Relaxed structures: ScZr3O

In ScZr3O, one Sc atom in 8 was replaced by Ti or Bi. All runs used one cell of 40 atoms, in which the atoms and the lattice relaxed.

ScZr3O (Pm-3m), relaxed in r2SCAN+SOC:
{"group": "Pm-3m", "cell": {"a": 4.55}, "sites": [["O", "1b", 0.5, 0.5, 0.5], ["Sc", "1a", 0, 0, 0], ["Zr", "3c", 0, 0.5, 0.5]]}

ScZr3O (Pm-3m), relaxed in HSE06:
{"group": "Pm-3m", "cell": {"a": 4.545}, "sites": [["O", "1b", 0.5, 0.5, 0.5], ["Sc", "1a", 0, 0, 0], ["Zr", "3c", 0, 0.5, 0.5]]}

ScZr3O (Pm-3m), relaxed in HSE03:
{"group": "Pm-3m", "cell": {"a": 4.544}, "sites": [["O", "1b", 0.5, 0.5, 0.5], ["Sc", "1a", 0, 0, 0], ["Zr", "3c", 0, 0.5, 0.5]]}

Ti substituting for Sc in ScZr3O (Pm-3m), 1 in 8, relaxed in r2SCAN:
{"group": "Pm-3m", "cell": {"a": 9.082}, "sites": [["O", "8g", 0.2501, 0.2501, 0.2501], ["Sc", "1b", 0.5, 0.5, 0.5], ["Sc", "3c", 0, 0.5, 0.5], ["Sc", "3d", 0, 0, 0.5], ["Ti", "1a", 0, 0, 0], ["Zr", "12i", 0, 0.2459, 0.2459], ["Zr", "12j", 0.2489, 0.2489, 0.5]]}

Ti substituting for Sc in ScZr3O (Pm-3m), 1 in 8, relaxed in PBEsol:
{"group": "Pm-3m", "cell": {"a": 8.972}, "sites": [["O", "8g", 0.25, 0.25, 0.25], ["Sc", "1b", 0.5, 0.5, 0.5], ["Sc", "3c", 0, 0.5, 0.5], ["Sc", "3d", 0, 0, 0.5], ["Ti", "1a", 0, 0, 0], ["Zr", "12i", 0, 0.2465, 0.2465], ["Zr", "12j", 0.2492, 0.2492, 0.5]]}

Ti substituting for Sc in ScZr3O (Pm-3m), 1 in 8, relaxed in r2SCAN+SOC:
{"group": "Pm-3m", "cell": {"a": 9.081}, "sites": [["O", "8g", 0.2502, 0.2502, 0.2502], ["Sc", "1b", 0.5, 0.5, 0.5], ["Sc", "3c", 0, 0.5, 0.5], ["Sc", "3d", 0, 0, 0.5], ["Ti", "1a", 0, 0, 0], ["Zr", "12i", 0, 0.2457, 0.2457], ["Zr", "12j", 0.2488, 0.2488, 0.5]]}

Ti substituting for Sc in ScZr3O (Pm-3m), 1 in 8, relaxed in HSE06:
{"group": "Pm-3m", "cell": {"a": 9.067}, "sites": [["O", "8g", 0.2503, 0.2503, 0.2503], ["Sc", "1b", 0.5, 0.5, 0.5], ["Sc", "3c", 0, 0.5, 0.5], ["Sc", "3d", 0, 0, 0.5], ["Ti", "1a", 0, 0, 0], ["Zr", "12i", 0, 0.2455, 0.2455], ["Zr", "12j", 0.2484, 0.2484, 0.5]]}

Bi substituting for Sc in ScZr3O (Pm-3m), 1 in 8, relaxed in r2SCAN:
{"group": "Pm-3m", "cell": {"a": 9.107}, "sites": [["Bi", "1a", 0, 0, 0], ["O", "8g", 0.2492, 0.2492, 0.2492], ["Sc", "1b", 0.5, 0.5, 0.5], ["Sc", "3c", 0, 0.5, 0.5], ["Sc", "3d", 0, 0, 0.5], ["Zr", "12i", 0, 0.2517, 0.2517], ["Zr", "12j", 0.2497, 0.2497, 0.5]]}

Bi substituting for Sc in ScZr3O (Pm-3m), 1 in 8, relaxed in PBEsol:
{"group": "Pm-3m", "cell": {"a": 8.998}, "sites": [["Bi", "1a", 0, 0, 0], ["O", "8g", 0.2496, 0.2496, 0.2496], ["Sc", "1b", 0.5, 0.5, 0.5], ["Sc", "3c", 0, 0.5, 0.5], ["Sc", "3d", 0, 0, 0.5], ["Zr", "12i", 0, 0.2508, 0.2508], ["Zr", "12j", 0.2499, 0.2499, 0.5]]}

Bi substituting for Sc in ScZr3O (Pm-3m), 1 in 8, relaxed in r2SCAN+SOC:
{"group": "Pm-3m", "cell": {"a": 9.106}, "sites": [["Bi", "1a", 0, 0, 0], ["O", "8g", 0.2491, 0.2491, 0.2491], ["Sc", "1b", 0.5, 0.5, 0.5], ["Sc", "3c", 0, 0.5, 0.5], ["Sc", "3d", 0, 0, 0.5], ["Zr", "12i", 0, 0.2518, 0.2518], ["Zr", "12j", 0.2498, 0.2498, 0.5]]}

Bi substituting for Sc in ScZr3O (Pm-3m), 1 in 8, relaxed in HSE06:
{"group": "Pm-3m", "cell": {"a": 9.089}, "sites": [["Bi", "1a", 0, 0, 0], ["O", "8g", 0.2492, 0.2492, 0.2492], ["Sc", "1b", 0.5, 0.5, 0.5], ["Sc", "3c", 0, 0.5, 0.5], ["Sc", "3d", 0, 0, 0.5], ["Zr", "12i", 0, 0.2519, 0.2519], ["Zr", "12j", 0.2498, 0.2498, 0.5]]}

Bi substituting for Sc in ScZr3O (Pm-3m), 1 in 8, relaxed in HSE03:
{"group": "Pm-3m", "cell": {"a": 9.091}, "sites": [["Bi", "1a", 0, 0, 0], ["O", "8g", 0.2493, 0.2493, 0.2493], ["Sc", "1b", 0.5, 0.5, 0.5], ["Sc", "3c", 0, 0.5, 0.5], ["Sc", "3d", 0, 0, 0.5], ["Zr", "12i", 0, 0.2517, 0.2517], ["Zr", "12j", 0.2494, 0.2494, 0.5]]}
